Trigonal Ti3Mo4 from first principles

Ti3Mo4 was derived from Ta3Mo4 (R-3m) by replacing Ta by Ti.

Structure relaxed by r2SCAN in our DFT code. Relaxed separately: PBEsol (our DFT code).

Computing times, on virtual CPUs of a shared AMD EPYC server
Method | k-points | One run
r2SCAN (our DFT code) | 10×10×10 | 78 s on 1 CPU
PBEsol (our DFT code) | 10×10×10 | 53 s on 1 CPU
SCAN (VASP) | 10×10×10 | not given
HSE06 (our DFT code) | 8×8×8 | 98 s on 8 CPUs
One run is the wall time to compute the 7-atom cell from scratch, at fixed geometry with those k-points, plus any analysis of its bands, orbitals and charges, which differs between methods.

The resistivity is only the part that phonons cause in a perfect, ordered crystal, by the Boltzmann equation with harmonic phonons and no thermal expansion. In tests, half of 74 compounds measured 1.1 to 2 times r2SCAN's value, or 1.2 to 2.1 times PBEsol's, in part from their defects. A quarter measured more, carbides often several times as much, and a few about a third less than was computed. With a mean free path under about 3 nm a real metal's resistivity begins to saturate. That is left out, and may be why PBEsol puts titanium's and vanadium's about 25% high. Vanadium's is 60% high in r2SCAN, which makes its coupling too strong. The mean over directions is the inverse of the mean conductivity, and is near a polycrystal's value.

Property | r2SCAN | PBEsol
Formation energy (eV/atom) | −0.111 | −0.127
Volume per atom (Å³) | 15.80 | 15.38
Resistivity from phonons at 300 K (mean over directions), in μΩ cm | 43.29 | 34.69
Bulk modulus (GPa) | n/a | 190

It has no band gap in r2SCAN, and the states at the Fermi level are mainly Mo d and Ti d. It has none in HSE06 either.

At 0 K, r2SCAN finds no imaginary vibration in a supercell of 448 atoms.

The crystal is trigonal (R-3m). Its primitive cell in fractional coordinates:
a, b, c = 4.47, 4.47, 6.893 Å; α, β, γ = 108.92°, 90°, 120°
Mo 0.8518 0.7036 0.5554
Mo 0.1482 0.2964 0.4446
Mo 0.7178 0.4357 0.1535
Mo 0.2822 0.5643 0.8465
Ti 0 0 0
Ti 0.5763 0.1525 0.7288
Ti 0.4237 0.8475 0.2712